NbCu2Al3 (P4/mmm)

This crystal was modelled from NbPd2Al3 (P4/mmm) by replacing Pd by Cu.

Method
r2SCAN: meta-GGA DFT (our DFT code), gave the structure
PBEsol: plane-wave DFT (our DFT code), relaxed for itself

Computing times, on virtual CPUs of a shared AMD EPYC server
Method | k-points | One run
r2SCAN (our DFT code) | 13×13×4 | 30 s on 1 CPU
PBEsol (our DFT code) | 13×13×4 | 30 s on 1 CPU
r2SCAN+SOC (our DFT code) | 13×13×4 | 48 s on 1 CPU
TM (VASP) | 13×13×4 | not given
HSE06 (our DFT code) | 11×11×3 | 28 s on 4 CPUs
One run is the wall time to compute the 6-atom cell from scratch, at fixed geometry with those k-points, plus any analysis of its bands, orbitals and charges, which differs between methods.

The plasma energy is the unscreened one, from the bands' slopes on the Fermi surface, which was sampled on a fine grid of its own, and not on the k-mesh. It is not the plasmon's energy, which is shifted by transitions between bands. Among metals that have been measured, Drude fits to optical data mostly come within 10% of such values for simple and noble metals. They are up to about 40% lower for transition metals and their compounds, and lower still for strongly correlated ones. The mean over directions is a root mean square. The product ρλ of resistivity and mean free path follows from the Fermi surface alone, which was sampled on a fine grid of its own, and not on the k-mesh. It assumes one mean free path λ for all electrons, and gives neither ρ nor λ by itself. The smaller it is, the less resistivity a thin film's or wire's surfaces add. As a guide to real films it is rough: among metals that have been measured, fits to resistivity against thickness match it for some, and are larger for most, at times tenfold. The mean over directions is a harmonic one.

Structure
The crystal is tetragonal, P4/mmm (No. 123), with a = 2.898 Å, c = 10.091 Å. Its sites are Al 1d (1/2, 1/2, 1/2), 2h (1/2, 1/2, 0.1976); Nb 1a (0, 0, 0); Cu 2g (0, 0, 0.3517).

Properties
Property | r2SCAN | PBEsol
Formation energy (eV/atom) | −0.250 | −0.220
Volume per atom (Å³) | 14.12 | 14.02
Drude plasma energy (mean over directions), in eV | 5.01 | 5.24
Resistivity times mean free path, ρλ (mean over directions), in 10⁻¹⁶ Ω m² | 13.0 | 11.5

It has no band gap in r2SCAN, and the states at the Fermi level are mainly Nb d and Al p. It has none in HSE06 either.

Stability
At 0 K, PBEsol finds an imaginary vibration in a supercell of 192 atoms, which may only come from too few k-points.